Relaxed structures: WTiSi2

Biaxial strain was applied to WTiSi2 in the (010) plane. Positive strain is tensile. Indices refer to the conventional cell of the ordered crystal (Pmn21). The atoms and the rest of the lattice relaxed, so that the only stress is the imposed one.

WTiSi2 (Pmn21), relaxed in LDA (SIESTA):
{"group": "Pmn2_1", "cell": {"a": 3.943, "b": 5.95, "c": 4.777}, "sites": [["Si", "2a", 0, 0.1992, 0.8511], ["Si", "2a", 0, 0.715, 0.6498], ["Ti", "2a", 0, 0.5726, 0.142], ["W", "2a", 0, 0.0718, 0.3571]]}

WTiSi2 (Pmn21), -1.2% biaxial strain in the (010) plane, relaxed in r2SCAN (VASP):
{"group": "Pmn2_1", "cell": {"a": 3.934, "b": 6.096, "c": 4.756}, "sites": [["Si", "2a", 0, 0.198, 0.8528], ["Si", "2a", 0, 0.7195, 0.6476], ["Ti", "2a", 0, 0.5699, 0.1412], ["W", "2a", 0, 0.0707, 0.3584]]}

WTiSi2 (Pmn21), -1.2% biaxial strain in the (010) plane, relaxed in PBEsol (VASP):
{"group": "Pmn2_1", "cell": {"a": 3.927, "b": 6.049, "c": 4.746}, "sites": [["Si", "2a", 0, 0.2005, 0.8514], ["Si", "2a", 0, 0.7163, 0.6493], ["Ti", "2a", 0, 0.5706, 0.1416], ["W", "2a", 0, 0.0701, 0.3577]]}

WTiSi2 (Pmn21), -1.2% biaxial strain in the (010) plane, relaxed in LDA (SIESTA):
{"group": "Pmn2_1", "cell": {"a": 3.896, "b": 6.023, "c": 4.72}, "sites": [["Si", "2a", 0, 0.2016, 0.8514], ["Si", "2a", 0, 0.7145, 0.6491], ["Ti", "2a", 0, 0.571, 0.1409], ["W", "2a", 0, 0.0706, 0.3586]]}

WTiSi2 (Pmn21), -2.4% biaxial strain in the (010) plane, relaxed in r2SCAN (VASP):
{"group": "Pmn2_1", "cell": {"a": 3.887, "b": 6.175, "c": 4.698}, "sites": [["Si", "2a", 0, 0.2007, 0.8528], ["Si", "2a", 0, 0.7186, 0.6471], ["Ti", "2a", 0, 0.5682, 0.1401], ["W", "2a", 0, 0.0692, 0.3599]]}

WTiSi2 (Pmn21), -2.4% biaxial strain in the (010) plane, relaxed in PBEsol (VASP):
{"group": "Pmn2_1", "cell": {"a": 3.879, "b": 6.128, "c": 4.688}, "sites": [["Si", "2a", 0, 0.203, 0.8514], ["Si", "2a", 0, 0.7158, 0.6489], ["Ti", "2a", 0, 0.5687, 0.1407], ["W", "2a", 0, 0.0685, 0.359]]}

WTiSi2 (Pmn21), -2.4% biaxial strain in the (010) plane, relaxed in LDA (SIESTA):
{"group": "Pmn2_1", "cell": {"a": 3.849, "b": 6.102, "c": 4.663}, "sites": [["Si", "2a", 0, 0.2039, 0.8513], ["Si", "2a", 0, 0.7141, 0.6488], ["Ti", "2a", 0, 0.569, 0.14], ["W", "2a", 0, 0.069, 0.3598]]}

WTiSi2 (Pmn21), -3.6% biaxial strain in the (010) plane, relaxed in r2SCAN (VASP):
{"group": "Pmn2_1", "cell": {"a": 3.839, "b": 6.263, "c": 4.641}, "sites": [["Si", "2a", 0, 0.2034, 0.8525], ["Si", "2a", 0, 0.7178, 0.6471], ["Ti", "2a", 0, 0.566, 0.1392], ["W", "2a", 0, 0.0674, 0.3612]]}

WTiSi2 (Pmn21), -3.6% biaxial strain in the (010) plane, relaxed in PBEsol (VASP):
{"group": "Pmn2_1", "cell": {"a": 3.832, "b": 6.217, "c": 4.63}, "sites": [["Si", "2a", 0, 0.2056, 0.8509], ["Si", "2a", 0, 0.7154, 0.6491], ["Ti", "2a", 0, 0.5664, 0.1399], ["W", "2a", 0, 0.0666, 0.3601]]}

WTiSi2 (Pmn21), -3.6% biaxial strain in the (010) plane, relaxed in LDA (SIESTA):
{"group": "Pmn2_1", "cell": {"a": 3.802, "b": 6.192, "c": 4.606}, "sites": [["Si", "2a", 0, 0.2065, 0.8508], ["Si", "2a", 0, 0.7138, 0.649], ["Ti", "2a", 0, 0.5666, 0.1393], ["W", "2a", 0, 0.0671, 0.3609]]}

WTiSi2 (Pmn21), -3.6% biaxial strain in the (010) plane, other dimensions held, relaxed in r2SCAN (VASP):
{"group": "Pmn2_1", "cell": {"a": 3.839, "b": 6.025, "c": 4.641}, "sites": [["Si", "2a", 0, 0.2033, 0.8527], ["Si", "2a", 0, 0.7157, 0.6473], ["Ti", "2a", 0, 0.5694, 0.1404], ["W", "2a", 0, 0.0702, 0.3597]]}

WTiSi2 (Pmn21), -3.6% biaxial strain in the (010) plane, other dimensions held, relaxed in PBEsol (VASP):
{"group": "Pmn2_1", "cell": {"a": 3.832, "b": 5.976, "c": 4.63}, "sites": [["Si", "2a", 0, 0.2055, 0.8513], ["Si", "2a", 0, 0.7128, 0.649], ["Ti", "2a", 0, 0.57, 0.141], ["W", "2a", 0, 0.0697, 0.3587]]}

WTiSi2 (Pmn21), -3.6% biaxial strain in the (010) plane, other dimensions held, relaxed in LDA (SIESTA):
{"group": "Pmn2_1", "cell": {"a": 3.802, "b": 5.949, "c": 4.606}, "sites": [["Si", "2a", 0, 0.2062, 0.8513], ["Si", "2a", 0, 0.7114, 0.6489], ["Ti", "2a", 0, 0.5704, 0.1404], ["W", "2a", 0, 0.0701, 0.3595]]}
